Computed properties of ScInN2 (P4/mmm)

The starting structure is that of ScN (Fm-3m), with 1/2 of the Sc replaced by In in one ordered arrangement.

Method
VASP relaxed the cell in PBEsol, with PBE PAW potentials (N, Sc_sv, In_d), a 520 eV cutoff, Gaussian smearing of 0.1 eV. That geometry also served for the hybrid HSE06 (VASP) and r2SCAN (GPAW). A copy was also relaxed with the machine-learned potential PET-OMat-S.

Computing times, on virtual CPUs of a shared server
Method | k-points | One run
PBEsol (VASP) | 13×13×9 | not given
r2SCAN (GPAW) | 13×13×9 | 7.6 min on 2 CPUs
HSE06 (VASP) | 7×7×5 | not given
PET-OMat-S | n/a | under 1 s on 1 CPU
One run is the wall time to compute the 4-atom cell from scratch, at fixed geometry with those k-points, plus any analysis of its bands, orbitals and charges, which differs between methods.

The HSE06 k-mesh misses a band edge, which was reached by a step of 0.10 eV along the PBEsol bands.

Structure
The crystal is tetragonal (P4/mmm). Its primitive cell in POSCAR format:
ScInN2
1.0
3.2196 0 0
0 3.2196 0
0 0 4.6073
N Sc In
2 1 1
Direct
0 0 0.5
0.5 0.5 0
0.5 0.5 0.5
0 0 0

Sc has 6 N at 2.28 to 2.30 Å; In has 6 N at 2.28 to 2.30 Å.

Stability
At 0 K, local-orbital LDA in the program SIESTA finds no imaginary vibration at the zone centre.

Properties
Property | Method and value
Band gap (eV) | PBEsol gives 0.56, HSE06 gives 1.66, r2SCAN gives 1.07
Formation energy (eV/atom) | PBEsol gives −0.905, PET-OMat-S gives −0.794
Volume per atom (Å³) | PBEsol gives 11.94, PET-OMat-S gives 12.33
Bulk modulus (GPa) | PBEsol gives 194, PET-OMat-S gives 177
Harmonic-mean electron mass (m_e) | PBEsol gives 0.112, r2SCAN gives 0.143
Shear modulus (GPa) | PBEsol gives 121, PET-OMat-S gives 111
Highest TO phonon at Γ (cm⁻¹) | PET-OMat-S gives 499

In PBEsol the gap is indirect; the valence edge is mainly N p; the conduction edge is mainly In s and N s. Local-orbital LDA in the program SIESTA disagrees on the formation energy, giving −1.309 eV/atom.